Relaxed structures from a DFT study of Cd on Si's site in SiO2 (P3221)

They can include metastable forms and reference structures, such as a clean host or a free molecule. Learned potentials proposed many of the starting structures, and made any amorphous part.

A periodic cell (CdO48Si23, charge -3, net moment 1 μB), relaxed in DD-RSH-CAM:
72
Lattice="-4.9196 -8.521 0 -9.8392 0 0 0 0 -10.8317" pbc="T T T"
Si -8.525 -6.358 -10.783
Si -6.138 -1.555 -10.513
O -11.989 -6.202 -10.259
O -9.513 -1.956 -10.241
O -7.126 -6.032 -10.079
O -4.537 -1.553 -10.139
O -9.523 -6.9 -9.71
O -4.656 -6.643 -9.661
O -2.168 -2.45 -9.711
O -7.132 -2.466 -9.585
O -6.397 -0.106 -9.534
Si -11.066 -7.031 -9.168
Si -8.607 -2.43 -8.969
Si -3.571 -2.09 -9.035
Si -6.045 -6.364 -8.941
O -9.112 -3.934 -8.591
O -4.122 -3.398 -8.318
O -6.483 -7.698 -8.197
O -10.858 -5.776 -8
O -5.951 -5.147 -7.915
O -3.368 -0.975 -7.918
O -8.837 -1.53 -7.743
Cd -12.59 -8.343 -7.361
Si -9.973 -4.601 -7.42
Si -5.079 -4.01 -7.198
Si -2.364 -0.035 -7.131
O -10.876 -3.512 -6.638
O -6.022 -2.898 -6.571
O -4.178 -7.111 -6.395
O -8.952 -5.14 -6.29
O -8.116 -7.587 -6.196
O -1.479 -0.957 -6.202
O -4.186 -4.568 -6.006
O -6.529 -0.446 -5.681
Si -10.928 -2.349 -5.55
Si -3.823 -6.014 -5.387
Si -8.51 -6.322 -5.335
Si -6.073 -1.864 -5.321
O -12.133 -5.922 -4.862
O -9.54 -2.17 -4.811
O -4.59 -1.849 -4.695
O -7.253 -5.856 -4.462
O -9.692 -6.731 -4.356
O -2.178 -2.695 -4.409
O -7.035 -2.548 -4.199
O -4.676 -6.167 -4.027
Si -11.126 -6.41 -3.743
Si -8.492 -2.293 -3.629
Si -3.512 -2.268 -3.627
Si -6.11 -6.153 -3.382
O -11.688 -7.648 -2.945
O -6.383 -7.597 -2.754
O -10.879 -5.247 -2.667
O -8.913 -3.549 -2.743
O -4.08 -3.427 -2.704
O -8.577 -0.97 -2.736
O -3.182 -1.004 -2.697
O -6.106 -5.032 -2.254
Si -12.571 -8.475 -1.915
Si -7.317 -8.474 -1.812
Si -9.953 -4.295 -1.801
Si -5.05 -4.02 -1.554
O -13.522 -7.474 -1.101
O -8.31 -7.478 -1.079
O -10.936 -3.24 -1.122
O -6.676 -0.754 -0.999
O -9.116 -5.083 -0.707
O -4.067 -4.932 -0.658
O -5.817 -2.953 -0.738
O -1.53 -0.72 -0.72
Si -13.46 -6.307 -0.002
Si -10.953 -2.09 -0.015

A periodic cell (CdO48Si23, charge -4), relaxed in DD-RSH-CAM:
72
Lattice="-4.9196 -8.521 0 -9.8392 0 0 0 0 -10.8317" pbc="T T T"
Si -10.963 -2.077 -10.82
Si -8.553 -6.371 -10.71
Si -6.109 -1.567 -10.652
O -11.257 -8.483 -10.325
O -11.984 -6.158 -10.28
O -9.525 -1.919 -10.228
O -7.123 -6.037 -10.066
O -4.555 -1.494 -10.039
O -4.659 -6.622 -9.706
O -2.181 -2.423 -9.689
O -9.494 -6.889 -9.586
O -7.106 -2.322 -9.59
Si -11.11 -7.161 -9.245
Si -3.575 -2.083 -8.987
Si -6.025 -6.372 -8.948
Si -8.575 -2.311 -8.949
O -9.042 -3.812 -8.524
O -4.112 -3.405 -8.285
O -6.456 -7.71 -8.2
O -10.924 -5.599 -8.087
O -5.925 -5.174 -7.897
O -8.797 -1.365 -7.757
O -3.309 -1.014 -7.832
Si -10.021 -4.516 -7.458
Cd -12.377 -8.218 -7.407
Si -5.06 -4.033 -7.173
Si -2.334 -0.006 -7.098
O -10.92 -3.394 -6.684
O -6.013 -2.925 -6.548
O -13.953 -7.154 -6.369
O -9.049 -5.096 -6.273
O -8.114 -7.52 -6.231
O -1.451 -0.857 -6.095
O -4.176 -4.601 -5.978
O -6.622 -0.488 -5.588
Si -10.935 -2.306 -5.537
Si -8.577 -6.286 -5.359
Si -3.836 -6.055 -5.346
Si -6.104 -1.895 -5.293
O -9.537 -2.298 -4.809
O -12.187 -5.964 -4.712
O -4.607 -1.837 -4.691
O -7.342 -5.816 -4.454
O -9.729 -6.778 -4.378
O -2.189 -2.647 -4.393
O -7.034 -2.625 -4.175
O -4.772 -6.186 -4.038
Si -11.108 -6.432 -3.658
Si -8.484 -2.275 -3.629
Si -3.532 -2.249 -3.623
Si -6.195 -6.124 -3.384
O -8.605 -0.833 -2.956
O -11.571 -7.639 -2.748
O -6.479 -7.555 -2.73
O -10.782 -5.206 -2.682
O -4.095 -3.423 -2.723
O -3.236 -0.993 -2.671
O -8.887 -3.429 -2.601
O -6.166 -4.981 -2.28
Si -7.62 -0.087 -1.92
Si -7.371 -8.464 -1.781
Si -9.927 -4.264 -1.74
Si -5.003 -4.102 -1.571
O -6.826 -1.301 -1.308
O -10.96 -3.253 -1.07
O -13.479 -7.701 -1.002
O -8.358 -7.495 -1.015
O -4.007 -5.156 -0.902
O -9.119 -5.091 -0.654
O -1.549 -0.725 -0.732
O -5.589 -3.112 -0.544
Si -13.415 -6.416 -0.039

A periodic cell (CdO48Si23, charge -1, net moment 1 μB), relaxed in DD-RSH-CAM:
72
Lattice="-4.9196 -8.521 0 -9.8392 0 0 0 0 -10.8317" pbc="T T T"
Si -3.665 -6.299 -10.82
Si -6.165 -2.04 -10.772
O -9.573 -2.085 -10.343
O -12.051 -6.118 -10.178
O -7.123 -5.925 -10.052
O -4.759 -1.736 -10.086
O -2.285 -2.53 -9.854
O -9.547 -6.741 -9.766
O -4.692 -6.618 -9.663
O -7.192 -2.56 -9.676
Si -10.972 -6.567 -9.116
Si -8.688 -2.514 -9.074
Si -3.624 -2.182 -9.06
Si -6.056 -6.308 -8.905
O -11.465 -8.082 -8.682
O -9.148 -3.991 -8.587
O -6.51 -7.652 -8.198
O -4.061 -3.468 -8.241
O -3.372 -0.983 -8.053
O -5.965 -5.114 -7.854
O -8.975 -1.59 -7.884
O -10.915 -5.635 -7.84
Si -9.958 -4.464 -7.294
Si -2.46 -0.004 -7.203
Si -5.075 -4.002 -7.12
Cd -8.028 -0.122 -6.898
O -13.719 -6.77 -6.778
O -10.851 -3.363 -6.566
O -6 -2.819 -6.592
O -8.334 -7.566 -6.379
O -8.982 -5.067 -6.194
O -1.551 -0.829 -6.193
O -4.262 -4.498 -5.83
O -6.437 -0.397 -5.629
Si -3.747 -5.981 -5.458
Si -10.906 -2.176 -5.499
Si -8.561 -6.363 -5.373
Si -6.01 -1.843 -5.295
O -12.125 -5.972 -4.778
O -9.476 -1.902 -4.838
O -4.532 -1.835 -4.689
O -7.209 -6.017 -4.611
O -9.674 -6.777 -4.325
O -4.68 -6.569 -4.279
O -2.081 -2.55 -4.314
O -7.016 -2.526 -4.213
Si -11.106 -6.51 -3.686
Si -6.077 -6.413 -3.569
Si -8.474 -2.277 -3.643
Si -3.485 -2.268 -3.602
O -11.597 -7.783 -2.862
O -6.459 -7.799 -2.886
O -9.001 -3.599 -2.929
O -4.016 -3.561 -2.837
O -10.889 -5.369 -2.588
O -8.476 -1.092 -2.568
O -3.342 -1.092 -2.522
O -5.97 -5.285 -2.447
Si -9.974 -4.295 -1.88
Si -7.375 -8.51 -1.802
Si -4.996 -4.221 -1.776
Si -7.587 -0.016 -1.801
O -10.991 -3.236 -1.258
O -13.45 -7.485 -1.051
O -8.264 -7.408 -1.073
O -5.922 -3.153 -1.057
O -9.056 -4.967 -0.753
O -4.073 -4.943 -0.696
O -6.684 -0.731 -0.693
O -1.551 -0.707 -0.709
Si -11.027 -2.134 -0.107
Si -8.472 -6.243 -0.001

A periodic cell (CdO48Si23), relaxed in DD-RSH-CAM:
72
Lattice="-4.9196 -8.521 0 -9.8392 0 0 0 0 -10.8317" pbc="T T T"
Si -6.146 -2.175 -10.787
Si -13.417 -6.393 -10.72
Si -8.683 -6.382 -10.722
O -2.361 -2.557 -9.985
O -9.725 -1.791 -9.95
O -4.899 -6.529 -9.866
O -7.332 -2.677 -9.858
O -4.864 -1.773 -9.932
O -7.403 -6.033 -9.85
O -9.766 -6.97 -9.693
O -12.23 -6.564 -9.66
Si -3.609 -2.21 -9.066
Si -8.68 -2.578 -9
Si -6.143 -6.281 -8.934
Si -11.014 -6.929 -8.686
O -9.308 -4.028 -8.647
O -3.897 -3.533 -8.227
O -6.324 -7.663 -8.123
O -3.292 -0.983 -8.085
O -11.175 -8.439 -7.926
O -5.938 -5.093 -7.898
O -10.818 -5.81 -7.592
O -8.526 -1.878 -7.62
Si -9.936 -4.524 -7.264
Si -5.008 -4.006 -7.182
Cd -9.01 -0.023 -7.195
Si -2.405 -0.005 -7.22
O -13.47 -6.663 -6.821
O -5.873 -2.709 -6.85
O -10.853 -3.438 -6.532
O -6.304 -0.094 -6.505
O -8.199 -7.557 -6.335
O -1.389 -0.866 -6.329
O -8.817 -5.01 -6.235
O -4.368 -4.497 -5.802
Si -6.077 -1.599 -5.75
Si -11.046 -2.242 -5.505
Si -8.514 -6.314 -5.374
Si -3.752 -5.95 -5.443
O -7.279 -1.979 -4.763
O -4.82 -1.548 -4.753
O -12.228 -5.859 -4.61
O -2.454 -2.476 -4.571
O -9.786 -1.978 -4.599
O -9.759 -6.743 -4.488
O -4.787 -6.723 -4.471
O -7.259 -5.944 -4.472
Si -11.056 -6.341 -3.653
Si -8.482 -2.129 -3.719
Si -3.748 -2.135 -3.713
Si -6.06 -6.465 -3.559
O -6.534 -7.817 -2.881
O -4.136 -3.465 -2.916
O -11.466 -7.6 -2.758
O -8.623 -3.477 -2.839
O -10.668 -5.109 -2.73
O -8.372 -0.923 -2.693
O -3.464 -1.031 -2.594
O -5.712 -5.429 -2.407
Si -9.711 -4.187 -1.87
Si -12.36 -8.517 -1.804
Si -7.467 -8.516 -1.803
Si -4.782 -4.327 -1.738
O -10.63 -3.079 -1.196
O -8.384 -7.488 -1.004
O -13.301 -7.593 -0.922
O -5.732 -3.391 -0.888
O -3.699 -5.042 -0.768
O -6.55 -0.91 -0.845
O -9.073 -5.06 -0.698
O -1.601 -0.688 -0.735
Si -10.986 -2.042 -0.048

A periodic cell (CdO48Si23, atomic moments summing to 1.7 μB), relaxed in r2SCAN:
72
Lattice="-4.9196 -8.521 0 -9.8392 0 0 0 0 -10.8317" pbc="T T T"
Si -8.474 -6.268 -10.818
Si -3.598 -6.214 -10.82
O -11.941 -6.039 -10.238
O -9.52 -1.87 -10.162
O -4.695 -1.757 -10.175
O -7.061 -5.97 -10.101
O -2.201 -2.532 -9.779
O -9.505 -6.846 -9.715
O -7.113 -2.677 -9.712
O -4.573 -6.621 -9.599
Si -10.984 -6.679 -9.092
Si -8.59 -2.616 -9.062
Si -3.609 -2.211 -9.073
Si -6.017 -6.348 -8.928
O -11.531 -8.168 -8.685
O -9.226 -4.058 -8.655
O -4.061 -3.545 -8.289
O -6.43 -7.74 -8.231
O -3.447 -1.01 -8.016
O -10.942 -5.735 -7.785
O -6.015 -5.172 -7.812
O -8.632 -1.903 -7.632
Si -10.017 -4.501 -7.298
Cd -8.232 -0.008 -7.235
Si -2.495 0 -7.22
Si -5.093 -4.02 -7.146
O -13.567 -6.629 -6.81
O -6.013 -2.781 -6.656
O -10.934 -3.344 -6.633
O -8.367 -7.51 -6.425
O -8.986 -4.977 -6.154
O -1.514 -0.781 -6.205
O -4.307 -4.466 -5.789
O -6.612 -0.356 -5.757
Si -10.934 -2.173 -5.513
Si -8.528 -6.308 -5.37
Si -3.673 -5.909 -5.383
Si -6.056 -1.843 -5.347
O -9.489 -1.902 -4.844
O -7.118 -5.984 -4.669
O -12.032 -5.851 -4.74
O -4.579 -1.674 -4.722
O -9.611 -6.76 -4.263
O -4.601 -6.65 -4.277
O -2.135 -2.556 -4.338
O -7.017 -2.478 -4.202
Si -11.06 -6.494 -3.615
Si -6.041 -6.482 -3.578
Si -8.515 -2.304 -3.621
Si -3.549 -2.257 -3.621
O -11.628 -7.871 -2.981
O -6.478 -7.905 -2.969
O -9.013 -3.701 -2.989
O -4.077 -3.628 -2.956
O -3.409 -1.152 -2.45
O -8.54 -1.148 -2.483
O -10.918 -5.438 -2.402
O -5.965 -5.387 -2.398
Si -12.545 -8.518 -1.806
Si -9.95 -4.298 -1.813
Si -5.032 -4.222 -1.799
Si -2.49 0 -1.805
O -8.334 -7.375 -1.155
O -10.88 -3.13 -1.213
O -5.994 -3.073 -1.218
O -13.459 -7.366 -1.132
O -9 -4.899 -0.656
O -4.102 -4.817 -0.617
O -6.712 -0.646 -0.631
O -1.552 -0.612 -0.644
Si -10.959 -2.036 -0.033
Si -6.141 -2.024 0.001
